Relaxed structures: BeSe

The crystal structure of BeSe was changed from zinc blende to C2/m or wurtzite. The composition was held, and the atoms and the lattice relaxed within each structure's symmetry.

BeSe (F-43m), relaxed in r2SCAN+D3(BJ) (VASP):
{"group": "F-43m", "cell": {"a": 5.138}, "sites": [["Be", "4a", 0, 0, 0], ["Se", "4c", 0.25, 0.25, 0.25]]}

BeSe (F-43m), relaxed in rev-vdW-DF2 (VASP):
{"group": "F-43m", "cell": {"a": 5.164}, "sites": [["Be", "4a", 0, 0, 0], ["Se", "4c", 0.25, 0.25, 0.25]]}

BeSe (F-43m), relaxed in r2SCAN+rVV10 (VASP):
{"group": "F-43m", "cell": {"a": 5.155}, "sites": [["Be", "4a", 0, 0, 0], ["Se", "4c", 0.25, 0.25, 0.25]]}

BeSe (P-3m1), relaxed in r2SCAN+D3(BJ) (VASP):
{"group": "P-3m1", "cell": {"a": 3.638, "c": 6.375}, "sites": [["Be", "2d", "1/3", "2/3", 0.3755], ["Se", "2d", "1/3", "2/3", 0.7379]]}

BeSe (P63mc), relaxed in r2SCAN+D3(BJ) (VASP):
{"group": "P6_3mc", "cell": {"a": 3.622, "c": 5.977}, "sites": [["Be", "2b", "1/3", "2/3", 0.0001], ["Se", "2b", "1/3", "2/3", 0.3738]]}

BeSe (P63mc), relaxed in rev-vdW-DF2 (VASP):
{"group": "P6_3mc", "cell": {"a": 3.639, "c": 6.009}, "sites": [["Be", "2b", "1/3", "2/3", 0.0002], ["Se", "2b", "1/3", "2/3", 0.3737]]}

BeSe (P63mc), relaxed in LDA (GPAW):
{"group": "P6_3mc", "cell": {"a": 3.586, "c": 5.919}, "sites": [["Be", "2b", "1/3", "2/3", 0.0002], ["Se", "2b", "1/3", "2/3", 0.3737]]}

BeSe (P63mc), relaxed in r2SCAN+rVV10 (VASP):
{"group": "P6_3mc", "cell": {"a": 3.634, "c": 5.998}, "sites": [["Be", "2b", "1/3", "2/3", 0.0002], ["Se", "2b", "1/3", "2/3", 0.3737]]}
